Relaxed structures: WSe2

In a sheet of WSe2, every Se atom was replaced by O or Te. Each began in the structure of WSe2, and the atoms and the in-plane lattice relaxed within its symmetry.

A sheet of WO2, relaxed in PBEsol (VASP):
3
Lattice="1.4073 2.4375 0 -2.8146 0 0 0 0 15.5798" pbc="T T F"
O 0 1.625 6.557
W -1.407 0.812 7.79
O 0 1.625 9.023
